Crystal record: VRuFeIn (F-43m)

VRuFeIn was modelled from TaRuFeAl (F-43m) by replacing Al by In, then replacing Ta by V.

The geometry is from r2SCAN (our DFT code, 500 eV cutoff) under symmetry constraints. Single-point runs followed with RPA@r2SCAN (VASP). Values from PBEsol (our DFT code) and the machine-learned potential PET-OMat-S follow a separate relaxation.

Computing times, on virtual CPUs of a shared AMD EPYC server
Method | k-points | One run
r2SCAN (our DFT code) | 11×11×11 | 30 s on 1 CPU
r2SCAN (VASP) | 11×11×11 | not given
PBEsol (our DFT code) | 11×11×11 | 23 s on 1 CPU
LAK (VASP) | 11×11×11 | not given
r2SCAN+SOC (VASP) | 11×11×11 | not given
HSE06 (our DFT code) | 9×9×9 | 31 s on 4 CPUs
HSE12s (our DFT code) | 9×9×9 | 42 s on 4 CPUs
RPA@r2SCAN (VASP) | n/a | not given
PET-OMat-S | n/a | under 1 s on 1 CPU
One run is the wall time to compute the 4-atom cell from scratch, at fixed geometry with those k-points, plus any analysis of its bands, orbitals and charges, which differs between methods. The RPA's time for a cell covers about twenty starts of its program, on the primitive cell and several k-meshes, which count as one run.

The properties listed below are for a state with no moment on Fe. The RPA's numerical error is about 5 meV per atom in a crystal with a clear gap and 15 in one without, or at times three times that, so it doesn't resolve smaller differences. Its formation energies count from magnetic elements whose own energies can be 0.1 to 0.2 eV per atom off. The density of states is a broadened average over interpolated bands, and can be 20% or more from the value at the Fermi level itself. A review of the runs doubts the bulk modulus, shear modulus, volume per atom, band gap, density of states and formation energy from r2SCAN (our DFT code), r2SCAN+SOC (VASP) and LAK (VASP), as a missing or small moment may come from starting with too little spin, or none.

Property | r2SCAN | PBEsol | RPA@r2SCAN | PET-OMat-S
Formation energy (eV/atom) | 0.052 | −0.013 | −0.059 | 0.025
Volume per atom (Å³) | 13.97 | 13.76 | n/a | 14.36
Bulk modulus (GPa) | 219 | 223 | n/a | 192
Density of states at E_F (states/eV per atom) | 0.13 | 0.27 | n/a | n/a
Shear modulus (GPa) | 94 | 80 | n/a | 66
Debye temperature from elasticity (K) | 434 | 400 | n/a | 365
Highest phonon at Γ (cm⁻¹) | n/a | 243 | n/a | 228

It has no band gap in r2SCAN, and the states at the Fermi level are mainly V d and Fe d.

At 0 K, PBEsol finds no imaginary vibration at the zone centre. In r2SCAN it is unstable against its elements.

{"space_group": "F-43m (No. 216)", "abc_angstrom": [6.068, 6.068, 6.068], "angles": [90, 90, 90], "sites": [["In", "4b", 0, 0, 0.5], ["Fe", "4c", 0.25, 0.25, 0.25], ["Ru", "4d", 0.25, 0.25, 0.75], ["V", "4a", 0, 0, 0]]}